Relaxed structures: Fe7Co5PtNi

Hydrostatic pressure was applied to Fe7Co5PtNi. The atoms and the lattice relaxed at each pressure.

Fe7Co5PtNi (P4mm), spin-polarized, relaxed in r2SCAN (VASP):
{"group": "P4mm", "cell": {"a": 2.827, "c": 20.615}, "sites": [["Co", "1b", 0.5, 0.5, 0.0838], ["Co", "1b", 0.5, 0.5, 0.2221], ["Co", "1b", 0.5, 0.5, 0.3605], ["Co", "1b", 0.5, 0.5, 0.6344], ["Co", "1b", 0.5, 0.5, 0.7732], ["Fe", "1a", 0, 0, 0.0145], ["Fe", "1a", 0, 0, 0.1532], ["Fe", "1a", 0, 0, 0.2908], ["Fe", "1a", 0, 0, 0.428], ["Fe", "1a", 0, 0, 0.5668], ["Fe", "1a", 0, 0, 0.7041], ["Fe", "1a", 0, 0, 0.8427], ["Ni", "1b", 0.5, 0.5, 0.4973], ["Pt", "1b", 0.5, 0.5, 0.9286]]}

Fe7Co5PtNi (P4mm), at 5 GPa, spin-polarized, relaxed in r2SCAN (VASP):
{"group": "P4mm", "cell": {"a": 2.804, "c": 20.451}, "sites": [["Co", "1b", 0.5, 0.5, 0.084], ["Co", "1b", 0.5, 0.5, 0.2222], ["Co", "1b", 0.5, 0.5, 0.3606], ["Co", "1b", 0.5, 0.5, 0.6343], ["Co", "1b", 0.5, 0.5, 0.7729], ["Fe", "1a", 0, 0, 0.0146], ["Fe", "1a", 0, 0, 0.1533], ["Fe", "1a", 0, 0, 0.291], ["Fe", "1a", 0, 0, 0.4281], ["Fe", "1a", 0, 0, 0.5667], ["Fe", "1a", 0, 0, 0.7039], ["Fe", "1a", 0, 0, 0.8424], ["Ni", "1b", 0.5, 0.5, 0.4973], ["Pt", "1b", 0.5, 0.5, 0.9285]]}

Fe7Co5PtNi (P4mm), at 5 GPa, spin-polarized, relaxed in PBEsol (VASP):
{"group": "P4mm", "cell": {"a": 2.709, "c": 21.107}, "sites": [["Co", "1b", 0.5, 0.5, 0.0863], ["Co", "1b", 0.5, 0.5, 0.2209], ["Co", "1b", 0.5, 0.5, 0.3565], ["Co", "1b", 0.5, 0.5, 0.6379], ["Co", "1b", 0.5, 0.5, 0.772], ["Fe", "1a", 0, 0, 0.015], ["Fe", "1a", 0, 0, 0.1526], ["Fe", "1a", 0, 0, 0.2892], ["Fe", "1a", 0, 0, 0.4255], ["Fe", "1a", 0, 0, 0.5689], ["Fe", "1a", 0, 0, 0.7055], ["Fe", "1a", 0, 0, 0.8433], ["Ni", "1b", 0.5, 0.5, 0.4972], ["Pt", "1b", 0.5, 0.5, 0.9291]]}

Fe7Co5PtNi (P4mm), at 10 GPa, spin-polarized, relaxed in r2SCAN (VASP):
{"group": "P4mm", "cell": {"a": 2.784, "c": 20.3}, "sites": [["Co", "1b", 0.5, 0.5, 0.0841], ["Co", "1b", 0.5, 0.5, 0.2223], ["Co", "1b", 0.5, 0.5, 0.3606], ["Co", "1b", 0.5, 0.5, 0.6343], ["Co", "1b", 0.5, 0.5, 0.7729], ["Fe", "1a", 0, 0, 0.0147], ["Fe", "1a", 0, 0, 0.1532], ["Fe", "1a", 0, 0, 0.2911], ["Fe", "1a", 0, 0, 0.4282], ["Fe", "1a", 0, 0, 0.5666], ["Fe", "1a", 0, 0, 0.7039], ["Fe", "1a", 0, 0, 0.8423], ["Ni", "1b", 0.5, 0.5, 0.4974], ["Pt", "1b", 0.5, 0.5, 0.9285]]}

Fe7Co5PtNi (P4mm), at 10 GPa, spin-polarized, relaxed in PBEsol (VASP):
{"group": "P4mm", "cell": {"a": 2.691, "c": 20.974}, "sites": [["Co", "1b", 0.5, 0.5, 0.0862], ["Co", "1b", 0.5, 0.5, 0.221], ["Co", "1b", 0.5, 0.5, 0.3567], ["Co", "1b", 0.5, 0.5, 0.6378], ["Co", "1b", 0.5, 0.5, 0.772], ["Fe", "1a", 0, 0, 0.015], ["Fe", "1a", 0, 0, 0.1526], ["Fe", "1a", 0, 0, 0.2893], ["Fe", "1a", 0, 0, 0.4257], ["Fe", "1a", 0, 0, 0.5687], ["Fe", "1a", 0, 0, 0.7055], ["Fe", "1a", 0, 0, 0.8432], ["Ni", "1b", 0.5, 0.5, 0.4972], ["Pt", "1b", 0.5, 0.5, 0.9291]]}

Fe7Co5PtNi (P4mm), at 20 GPa, spin-polarized, relaxed in r2SCAN (VASP):
{"group": "P4mm", "cell": {"a": 2.752, "c": 20.018}, "sites": [["Co", "1b", 0.5, 0.5, 0.0841], ["Co", "1b", 0.5, 0.5, 0.2223], ["Co", "1b", 0.5, 0.5, 0.3607], ["Co", "1b", 0.5, 0.5, 0.6342], ["Co", "1b", 0.5, 0.5, 0.7728], ["Fe", "1a", 0, 0, 0.0148], ["Fe", "1a", 0, 0, 0.1532], ["Fe", "1a", 0, 0, 0.2912], ["Fe", "1a", 0, 0, 0.4284], ["Fe", "1a", 0, 0, 0.5665], ["Fe", "1a", 0, 0, 0.7038], ["Fe", "1a", 0, 0, 0.8421], ["Ni", "1b", 0.5, 0.5, 0.4975], ["Pt", "1b", 0.5, 0.5, 0.9284]]}

Fe7Co5PtNi (P4mm), at 20 GPa, spin-polarized, relaxed in PBEsol (VASP):
{"group": "P4mm", "cell": {"a": 2.661, "c": 20.736}, "sites": [["Co", "1b", 0.5, 0.5, 0.086], ["Co", "1b", 0.5, 0.5, 0.221], ["Co", "1b", 0.5, 0.5, 0.357], ["Co", "1b", 0.5, 0.5, 0.6376], ["Co", "1b", 0.5, 0.5, 0.772], ["Fe", "1a", 0, 0, 0.0151], ["Fe", "1a", 0, 0, 0.1526], ["Fe", "1a", 0, 0, 0.2894], ["Fe", "1a", 0, 0, 0.4259], ["Fe", "1a", 0, 0, 0.5685], ["Fe", "1a", 0, 0, 0.7053], ["Fe", "1a", 0, 0, 0.8431], ["Ni", "1b", 0.5, 0.5, 0.4972], ["Pt", "1b", 0.5, 0.5, 0.9291]]}
